Relaxed structures: Ge2Si

In Ge2Si, every Si atom was replaced by C or Sn. Each began in the structure of Ge2Si, and the atoms and the lattice relaxed within its symmetry.

Ge2C (I-4m2), relaxed in PBE (GPAW):
{"group": "I-4m2", "cell": {"a": 3.519, "c": 15.127}, "sites": [["C", "4f", 0, 0.5, 0.0716], ["Ge", "2b", 0, 0, 0.5], ["Ge", "2d", 0, 0.5, 0.75], ["Ge", "4e", 0, 0, 0.1452]]}

Ge2Sn (I-4m2), relaxed in PBE (GPAW):
{"group": "I-4m2", "cell": {"a": 4.284, "c": 18.23}, "sites": [["Ge", "2b", 0, 0, 0.5], ["Ge", "2d", 0, 0.5, 0.75], ["Ge", "4e", 0, 0, 0.1739], ["Sn", "4f", 0, 0.5, 0.0867]]}
